Triclinic HfPtTe4 from first principles

This crystal was built from HfPtSe4 (C2/m; itself made from PtSe2 by substitution) by rearranging the Hf and Pt atoms into a pattern of space group P1, then replacing Se by Te.

The geometry is from r2SCAN+D3(BJ) (VASP, 450 eV cutoff). Values from rev-vdW-DF2 (VASP) follow a separate relaxation.

Computing times, on virtual CPUs of a shared Intel Xeon server
Method | k-points | One run
r2SCAN+D3(BJ) (VASP) | 5×5×3 | not given
r2SCAN+D3(BJ) (GPAW) | 5×5×3 | 29 min on 8 CPUs
rev-vdW-DF2 (VASP) | 5×5×3 | not given
mTASK (VASP) | 5×5×3 | not given
One run is the wall time to compute the 24-atom cell from scratch, at fixed geometry with those k-points, plus any analysis of its bands, orbitals and charges, which differs between methods.

The density of states is a broadened average over interpolated bands, and can be 20% or more from the value at the Fermi level itself.

Formation energy (eV/atom): r2SCAN+D3(BJ) gives −0.622, rev-vdW-DF2 gives −0.520
Volume per atom (Å³): r2SCAN+D3(BJ) gives 29.01, rev-vdW-DF2 gives 28.22
Density of states within 0.4 eV of E_F (states/eV per atom): r2SCAN+D3(BJ) gives 0.20, rev-vdW-DF2 gives 0.31

It has no band gap in r2SCAN+D3(BJ), and the states at the Fermi level are mainly Te p and Pt d.

The crystal is triclinic (P1). Its primitive cell in POSCAR format:
HfPtTe4
1.0
-7.5076 2.0082 -0.2636
-0.1049 7.6336 0.0359
-0.8985 -1.9391 -12.2375
Te Hf Pt
16 4 4
Direct
0.8743 0.2441 0.8487
0.9176 0.7113 0.8545
0.3845 0.3903 0.9108
0.3247 0.8938 0.8907
0.1702 0.8418 0.6011
0.1291 0.3705 0.6043
0.5762 0.0155 0.6376
0.6372 0.521 0.6612
0.4145 0.9779 0.3505
0.3715 0.5044 0.3509
0.8206 0.15 0.3889
0.8812 0.6558 0.4153
0.6185 0.6076 0.1013
0.6653 0.1055 0.0968
0.1242 0.7571 0.1636
0.0787 0.2874 0.1444
0.8808 0.1446 0.6102
0.1238 0.2805 0.369
0.3738 0.9711 0.1138
0.6332 0.0159 0.8573
0.8793 0.7086 0.6347
0.1225 0.8414 0.3831
0.3747 0.424 0.1303
0.6237 0.5797 0.8808